Relaxed structures: CuGaO2

In CuGaO2, every Cu atom was replaced by Li, Ag, In or Hg. Each began in the structure of CuGaO2, and the atoms and the lattice relaxed within its symmetry.

LiGaO2 (Cmmm), relaxed in PBE (VASP):
{"group": "Cmmm", "cell": {"a": 7.689, "b": 7.752, "c": 3.109}, "sites": [["Ga", "4i", 0, 0.3257, 0], ["Li", "4h", 0.175, 0, 0.5], ["O", "4g", 0.1757, 0.5, 0], ["O", "4j", 0, 0.1921, 0.5]]}

InGaO2 (Cmmm), unstable to distortion according to a learned potential, relaxed in PBE (VASP):
{"group": "Cmmm", "cell": {"a": 9.723, "b": 9.947, "c": 3.17}, "sites": [["Ga", "4g", 0.1433, 0.5, 0], ["In", "4j", 0, 0.1795, 0.5], ["O", "4h", 0.2419, 0.5, 0.5], ["O", "4i", 0, 0.3641, 0]]}
